Relaxed structures: Ga2AlSb3

In Ga2AlSb3, one Ga atom in 8 (site 2 of 4) was replaced by Sn or Pb. All runs used one cell of 24 atoms, in which the atoms and the lattice relaxed.

Sn substituting for Ga (site 2 of 4) in Ga2AlSb3 (Pm), 1 in 8, relaxed in r2SCAN (VASP):
24
Lattice="7.6191 4.3996 0.0056 -7.6191 4.3996 -0.0056 0.008 -4.3996 10.7183" pbc="T T T"
Ga 3.772 2.2 0.019
Sb -1.269 6.599 0.739
Sb -1.274 2.2 0.853
Sb -5.084 4.391 0.872
Sb 2.535 4.408 0.877
Al 2.528 0.023 3.55
Ga -1.23 2.2 3.52
Al 2.528 4.377 3.55
Sn 6.359 2.2 3.59
Sb -2.601 0.134 4.51
Sb -6.198 2.2 4.527
Sb 1.267 2.2 4.484
Sb -2.601 4.266 4.51
Ga 1.287 -2.2 7.197
Al -2.54 0.009 7.194
Al 5.079 -0.009 7.199
Ga 1.273 2.2 7.168
Sb 0.013 -0.004 8.024
Sb 3.808 2.2 8.037
Sb 0.013 4.403 8.024
Sb -3.812 2.2 8.071
Ga 0.024 -4.373 10.696
Ga 0.024 -0.027 10.696
Ga 3.814 2.2 10.72

Sn substituting for Ga (site 2 of 4) in Ga2AlSb3 (Pm), 1 in 8, relaxed in PBEsol (VASP):
24
Lattice="7.5948 4.3854 0.0055 -7.5948 4.3854 -0.0055 0.0078 -4.3854 10.6795" pbc="T T T"
Ga 3.761 2.193 0.024
Sb -1.264 6.578 0.739
Sb -1.274 2.193 0.843
Sb -5.068 4.376 0.862
Sb 2.526 4.395 0.868
Al 2.518 0.026 3.533
Ga -1.219 2.193 3.498
Al 2.518 4.359 3.533
Sn 6.338 2.193 3.582
Sb -2.591 0.14 4.491
Sb -6.178 2.193 4.515
Sb 1.26 2.193 4.474
Sb -2.591 4.245 4.491
Ga 1.267 2.193 7.147
Ga 1.282 -2.193 7.175
Al -2.529 0.01 7.168
Al 5.065 -0.01 7.174
Sb 0.016 -0.003 7.998
Sb -3.801 2.193 8.045
Sb 3.793 2.193 8.004
Sb 0.016 4.388 7.998
Ga 0.023 -4.358 10.66
Ga 0.023 -0.027 10.66
Ga 3.799 2.193 10.675

Pb substituting for Ga (site 2 of 4) in Ga2AlSb3 (Pm), 1 in 8, relaxed in r2SCAN (VASP):
24
Lattice="7.6316 4.4054 0.0064 -7.6316 4.4054 -0.0064 0.009 -4.4054 10.7455" pbc="T T T"
Ga 3.768 2.203 0.026
Ga 3.808 6.608 0.006
Sb -1.275 6.608 0.652
Sb -1.279 2.203 0.859
Sb -5.098 4.396 0.879
Sb 2.533 4.414 0.885
Ga -1.238 2.203 3.539
Al 2.539 0.021 3.566
Al 2.539 4.384 3.566
Pb -1.253 6.608 3.576
Sb 1.269 2.203 4.494
Sb -2.627 0.17 4.551
Sb -6.153 2.203 4.555
Sb -2.627 4.236 4.551
Al -2.548 0.017 7.226
Al 5.083 -0.017 7.232
Ga -6.326 2.203 7.195
Ga 1.275 2.203 7.186
Sb 0.02 -0.015 8.031
Sb 0.02 4.421 8.031
Sb -3.825 2.203 8.118
Sb 3.814 2.203 8.065
Ga 0.024 -4.373 10.703
Ga 0.024 -0.033 10.703

Pb substituting for Ga (site 2 of 4) in Ga2AlSb3 (Pm), 1 in 8, relaxed in PBEsol (VASP):
24
Lattice="7.6089 4.3933 0.0066 -7.6089 4.3933 -0.0066 0.0093 -4.3933 10.699" pbc="T T T"
Ga 3.759 2.197 0.035
Sb -1.269 6.59 0.668
Sb -1.275 2.197 0.845
Sb -5.083 4.381 0.866
Sb 2.526 4.406 0.872
Al 2.525 0.024 3.544
Ga -1.224 2.197 3.51
Al 2.525 4.369 3.544
Pb 6.352 2.197 3.586
Sb -2.62 0.181 4.526
Sb -6.138 2.197 4.54
Sb 1.263 2.197 4.481
Sb -2.62 4.212 4.526
Ga 1.302 -2.197 7.181
Al -2.537 0.02 7.195
Al 5.072 -0.02 7.202
Ga 1.272 2.197 7.16
Sb 0.023 -0.012 7.996
Sb 3.802 2.197 8.02
Sb 0.023 4.405 7.996
Sb -3.812 2.197 8.086
Ga 0.024 -4.363 10.659
Ga 0.024 -0.03 10.659
Ga 3.808 2.197 10.695
